Crystal record: MnNiS4 (C2/m)

The starting structure is a calculated one from the Alexandria database (agm005813705).

Method
VASP relaxed the cell in rev-vdW-DF2, with PBE PAW potentials (S, Mn_pv, Ni), a 500 eV cutoff, Gaussian smearing of 0.1 eV. That geometry also served for the hybrid HSE06 (VASP), r2SCAN+rVV10 (VASP) and GAM (VASP).

Computing times, on virtual CPUs of a shared Intel Xeon server
Method | k-points | One run
rev-vdW-DF2 (VASP) | 11×7×11 | not given
GAM (VASP) | 11×7×11 | not given
r2SCAN+rVV10 (VASP) | 11×7×11 | not given
HSE06 (VASP) | 6×4×6 | not given
PBEsol+DMFT (w2dynamics) | 10×6×10 | 13 min on 8 CPUs
One run is the wall time to compute the 6-atom cell from scratch, at fixed geometry with those k-points, plus any analysis of its bands, orbitals and charges, which differs between methods. DMFT's k-points and times are for primitive cells, which can have fewer atoms, and one run covers its bands and all the iterations of its loop.

The formation energy's elemental references include antiferromagnetic fcc Mn and the S8 molecule. GAM is a nonseparable gradient functional of the Minnesota family, made for molecules, including those with transition metals. The density of states is a broadened average over interpolated bands, and can be 20% or more from the value at the Fermi level itself. The spins were started parallel, and another order may lie lower.

Structure
The crystal is monoclinic (C2/m). Its primitive cell in extended XYZ format, in Å:
6
Lattice="0 3.3493 0 -2.4142 0 5.3028 5.707 -1.6746 -0.6183" pbc="T T T"
S 0.33 0 2.254
S 2.963 1.675 2.431
S 4.205 0 -0.236
S -0.912 1.675 4.92
Mn -1.207 1.675 2.651
Ni 0 0 0

Properties
Property | Method and value
Formation energy (eV/atom) | rev-vdW-DF2 gives −0.530
Spin moment per atom (μB) | rev-vdW-DF2 gives 0.40, HSE06 gives 0.46, r2SCAN+rVV10 gives 0.44, GAM gives 0.44
Volume per atom (Å³) | rev-vdW-DF2 gives 16.06
Density of states within 0.4 eV of E_F (states/eV per atom) | rev-vdW-DF2 gives 0.46, r2SCAN+rVV10 gives 0.33, GAM gives 0.42

It has no band gap in rev-vdW-DF2, and the states at the Fermi level are mainly S p, Mn d and Ni d. Dynamical mean-field theory (PBEsol+DMFT in w2dynamics; U = 6 eV and J = 0.76 eV on Mn d; U = 8.5 eV and J = 0.93 eV on Ni d; a static U of 3 eV on S p) describes the paramagnet at 600 K. Such results depend on U and J, and some true Mott insulators stay metals. The paramagnet is a bad metal, in which d electrons of Mn scatter too strongly to form quasiparticles, so it has no mass enhancement. It has unscreened d moments of up to 2.7 μB.